Relaxed structures: Sb2Te3

One point defect at a time was put into a sheet of Sb2Te3: Te-on-Sb antisite; Sb-on-Te antisite (3-fold site). The perfect cell has 35 atoms. Its lattice was held, and the atoms relaxed.

A neutral Sb-on-Te antisite (3-fold site) in a sheet of Sb2Te3, 35-atom cell, spin-polarized, relaxed in PBE (VASP):
35
Lattice="10.7789 -3.7339 0 -2.1558 11.2018 0 0 0 20.3511" pbc="T T F"
Sb 0 2.489 6.325
Te 6.461 -1.252 6.489
Te 4.305 2.507 6.481
Te 8.611 2.475 6.481
Te 2.152 6.233 6.489
Te 6.486 6.22 6.481
Te 0.01 9.955 6.489
Sb 8.705 -2.437 8.059
Sb 2.07 1.29 8.059
Sb 0.004 4.881 8.059
Sb 6.475 1.245 8.211
Sb 4.308 4.972 8.211
Sb 8.619 4.985 8.211
Sb 2.156 8.712 8.222
Te -0.002 0.005 10.173
Te 4.335 0.001 10.229
Te 8.628 -0.001 10.173
Te 2.153 3.73 10.173
Te 6.467 3.734 10.163
Te 4.301 7.447 10.229
Te -0.013 7.488 10.229
Sb 6.431 -1.223 12.137
Sb 2.193 6.244 12.137
Sb -0.001 9.915 12.137
Sb 0 2.489 12.228
Sb 4.287 2.498 12.212
Sb 8.627 2.464 12.212
Sb 6.487 6.24 12.212
Te 8.649 -2.51 13.895
Te 6.442 1.239 13.895
Te 2.161 1.278 13.895
Te -0.031 4.966 13.895
Te 4.319 5.004 13.895
Te 8.641 4.959 13.895
Te 2.156 8.712 13.865
